Relaxed structures: ThPt4Ge12

In ThPt4Ge12, one Pt atom in 8 was replaced by Zn, Ag or Au. All runs used one cell of 34 atoms, in which the atoms and the lattice relaxed.

ThPt4Ge12 (Im-3), relaxed in r2SCAN:
{"group": "Im-3", "cell": {"a": 8.627}, "sites": [["Ge", "24g", 0, 0.1501, 0.3549], ["Pt", "8c", 0.25, 0.25, 0.25], ["Th", "2a", 0, 0, 0]]}

ThPt4Ge12 (Im-3), relaxed in PBEsol:
{"group": "Im-3", "cell": {"a": 8.589}, "sites": [["Ge", "24g", 0, 0.1503, 0.3541], ["Pt", "8c", 0.25, 0.25, 0.25], ["Th", "2a", 0, 0, 0]]}

ThPt4Ge12 (Im-3), relaxed in HSE06:
{"group": "Im-3", "cell": {"a": 8.613}, "sites": [["Ge", "24g", 0, 0.1514, 0.3551], ["Pt", "8c", 0.25, 0.25, 0.25], ["Th", "2a", 0, 0, 0]]}

Zn substituting for Pt in ThPt4Ge12 (Im-3), 1 in 8, relaxed in r2SCAN:
{"group": "R-3", "cell": {"a": 12.191, "c": 14.99}, "sites": [["Ge", "18f", 0.0183, 0.1867, 0.0812], ["Ge", "18f", 0.0196, 0.1901, 0.5825], ["Ge", "18f", 0.0456, 0.5989, 0.3489], ["Ge", "18f", 0.0474, 0.5985, 0.8492], ["Pt", "3a", 0, 0, 0], ["Pt", "9d", 0, 0.5, 0.5], ["Pt", "9e", 0, 0.5, 0], ["Th", "6c", 0, 0, 0.2432], ["Zn", "3b", 0, 0, 0.5]]}

Zn substituting for Pt in ThPt4Ge12 (Im-3), 1 in 8, relaxed in PBEsol:
{"group": "R-3", "cell": {"a": 12.129, "c": 14.924}, "sites": [["Ge", "18f", 0.0179, 0.1861, 0.0814], ["Ge", "18f", 0.0191, 0.1887, 0.5825], ["Ge", "18f", 0.046, 0.5992, 0.3493], ["Ge", "18f", 0.0476, 0.5987, 0.8495], ["Pt", "3a", 0, 0, 0], ["Pt", "9d", 0, 0.5, 0.5], ["Pt", "9e", 0, 0.5, 0], ["Th", "6c", 0, 0, 0.2444], ["Zn", "3b", 0, 0, 0.5]]}

Zn substituting for Pt in ThPt4Ge12 (Im-3), 1 in 8, relaxed in HSE06:
{"group": "R-3", "cell": {"a": 12.168, "c": 14.997}, "sites": [["Ge", "18f", 0.0174, 0.1864, 0.0808], ["Ge", "18f", 0.0197, 0.1915, 0.5827], ["Ge", "18f", 0.0445, 0.5994, 0.3498], ["Ge", "18f", 0.0474, 0.5991, 0.85], ["Pt", "3a", 0, 0, 0], ["Pt", "9d", 0, 0.5, 0.5], ["Pt", "9e", 0, 0.5, 0], ["Th", "6c", 0, 0, 0.2427], ["Zn", "3b", 0, 0, 0.5]]}

Ag substituting for Pt in ThPt4Ge12 (Im-3), 1 in 8, relaxed in r2SCAN:
{"group": "R-3", "cell": {"a": 12.194, "c": 15.07}, "sites": [["Ag", "3b", 0, 0, 0.5], ["Ge", "18f", 0.0178, 0.1867, 0.0815], ["Ge", "18f", 0.0214, 0.1942, 0.5841], ["Ge", "18f", 0.0448, 0.5988, 0.3497], ["Ge", "18f", 0.0486, 0.5986, 0.8496], ["Pt", "3a", 0, 0, 0], ["Pt", "9d", 0, 0.5, 0.5], ["Pt", "9e", 0, 0.5, 0], ["Th", "6c", 0, 0, 0.2441]]}

Ag substituting for Pt in ThPt4Ge12 (Im-3), 1 in 8, relaxed in PBEsol:
{"group": "R-3", "cell": {"a": 12.133, "c": 14.999}, "sites": [["Ag", "3b", 0, 0, 0.5], ["Ge", "18f", 0.0176, 0.1861, 0.0817], ["Ge", "18f", 0.0209, 0.1927, 0.5839], ["Ge", "18f", 0.0452, 0.5991, 0.35], ["Ge", "18f", 0.0488, 0.5987, 0.8499], ["Pt", "3a", 0, 0, 0], ["Pt", "9d", 0, 0.5, 0.5], ["Pt", "9e", 0, 0.5, 0], ["Th", "6c", 0, 0, 0.2457]]}

Ag substituting for Pt in ThPt4Ge12 (Im-3), 1 in 8, relaxed in HSE06:
{"group": "R-3", "cell": {"a": 12.162, "c": 15.08}, "sites": [["Ag", "3b", 0, 0, 0.5], ["Ge", "18f", 0.0173, 0.1866, 0.0812], ["Ge", "18f", 0.0217, 0.1951, 0.5842], ["Ge", "18f", 0.0436, 0.5993, 0.3506], ["Ge", "18f", 0.0484, 0.5989, 0.8503], ["Pt", "3a", 0, 0, 0], ["Pt", "9d", 0, 0.5, 0.5], ["Pt", "9e", 0, 0.5, 0], ["Th", "6c", 0, 0, 0.2435]]}

Au substituting for Pt in ThPt4Ge12 (Im-3), 1 in 8, relaxed in r2SCAN:
{"group": "R-3", "cell": {"a": 12.199, "c": 15.033}, "sites": [["Au", "3b", 0, 0, 0.5], ["Ge", "18f", 0.018, 0.1869, 0.0813], ["Ge", "18f", 0.0206, 0.1922, 0.5837], ["Ge", "18f", 0.0458, 0.5986, 0.3491], ["Ge", "18f", 0.0478, 0.5985, 0.8493], ["Pt", "3a", 0, 0, 0], ["Pt", "9d", 0, 0.5, 0.5], ["Pt", "9e", 0, 0.5, 0], ["Th", "6c", 0, 0, 0.2433]]}

Au substituting for Pt in ThPt4Ge12 (Im-3), 1 in 8, relaxed in PBEsol:
{"group": "R-3", "cell": {"a": 12.141, "c": 14.968}, "sites": [["Au", "3b", 0, 0, 0.5], ["Ge", "18f", 0.0177, 0.1863, 0.0815], ["Ge", "18f", 0.0204, 0.1916, 0.5838], ["Ge", "18f", 0.046, 0.599, 0.3496], ["Ge", "18f", 0.0483, 0.5987, 0.8497], ["Pt", "3a", 0, 0, 0], ["Pt", "9d", 0, 0.5, 0.5], ["Pt", "9e", 0, 0.5, 0], ["Th", "6c", 0, 0, 0.245]]}

Au substituting for Pt in ThPt4Ge12 (Im-3), 1 in 8, relaxed in HSE06:
{"group": "R-3", "cell": {"a": 12.173, "c": 15.021}, "sites": [["Au", "3b", 0, 0, 0.5], ["Ge", "18f", 0.0173, 0.1868, 0.0808], ["Ge", "18f", 0.0203, 0.1925, 0.5835], ["Ge", "18f", 0.0451, 0.599, 0.3497], ["Ge", "18f", 0.0475, 0.5989, 0.8499], ["Pt", "3a", 0, 0, 0], ["Pt", "9d", 0, 0.5, 0.5], ["Pt", "9e", 0, 0.5, 0], ["Th", "6c", 0, 0, 0.2426]]}
